Relaxed structures: TaNbC2

Films of TaNbC2 with (110) faces were cut to different thicknesses. Each has the bulk's composition, and bare surfaces. Indices refer to the conventional cell of the ordered crystal (P4/mmm). On the cubic axes of the simpler crystal in which Nb and Ta aren't told apart, (110) is of the type {100}. The in-plane lattice was held at the bulk's, and all atoms relaxed.

The (110) surface of TaNbC2 (P4/mmm), 4.5 Å film, relaxed in PBEsol:
8
Lattice="4.4329 0 0 0 4.4505 0 0 0 15.2357" pbc="T T F"
C 0 0 6.484
C 2.216 2.225 6.513
Ta 2.216 0 6.61
Nb 0 2.225 6.604
Nb 0 0 8.632
Ta 2.216 2.225 8.625
C 2.216 0 8.722
C 0 2.225 8.752
